Computed properties of Fe3CoPtNi5 (Pm)

This crystal was modelled from Fe3Pt2Ni5 (P2/m; itself made from NiFe by substitution) by replacing 50% of the Pt by Co in an ordered pattern.

The geometry is from PBEsol (VASP, 450 eV cutoff) under symmetry constraints. Single-point runs followed with r2SCAN (VASP) and TASK (VASP). Values from the machine-learned potential MACE-MPA-0 follow a separate relaxation.

Computing times, on virtual CPUs of a shared Intel Xeon server
Method | k-points | One run
PBEsol (VASP) | 5×12×4 | 3.6 min on 8 CPUs
r2SCAN (VASP) | 5×12×4 | 16 min on 6 CPUs
TASK (VASP) | 5×12×4 | 46 min on 6 CPUs
MACE-MPA-0 | n/a | under 1 s on 1 CPU
One run is the wall time to compute the 10-atom cell from scratch, at fixed geometry with those k-points, plus any analysis of its bands, orbitals and charges, which differs between methods.

TASK is a meta-GGA for band gaps, whose exchange depends strongly on the kinetic energy density, with LDA correlation. The density of states is a broadened average over interpolated bands, and can be 20% or more from the value at the Fermi level itself. The spins were started parallel, and another order may lie lower.

Monoclinic, Pm (No. 6), with a = 6.124 Å, b = 2.529 Å, c = 7.545 Å, β = 106.2°
Fe 1a (0.098, 0, 0.802), 1a (0.502, 0, 0.999), 1a (0.893, 0, 0.193)
Ni 1b (0.799, 1/2, 0.897), 1b (0.200, 1/2, 0.091), 1b (0.607, 1/2, 0.297), 1b (0.991, 1/2, 0.506), 1b (0.403, 1/2, 0.709)
Co 1a (0.709, 0, 0.606)
Pt 1a (0.298, 0, 0.401)

At 0 K, MACE-MPA-0 finds no imaginary vibration in a supercell of 80 atoms. Its PBEsol energy of mixing from Fe3Pt2Ni5 and Fe3Co2Ni5 in the P2/m structure is +6 meV/atom.

Property | Method and value
Formation energy (eV/atom) | PBEsol gives −0.039, MACE-MPA-0 gives −0.047
Spin moment per atom (μB) | PBEsol gives 1.32, r2SCAN gives 1.43, TASK gives 1.48
Volume per atom (Å³) | PBEsol gives 11.22, MACE-MPA-0 gives 11.84
Bulk modulus (GPa) | MACE-MPA-0 gives 201
Density of states within 0.4 eV of E_F (states/eV per atom) | PBEsol gives 0.97, r2SCAN gives 0.69, TASK gives 0.68

It has no band gap in PBEsol, and the states at the Fermi level are mainly Ni d and Fe d.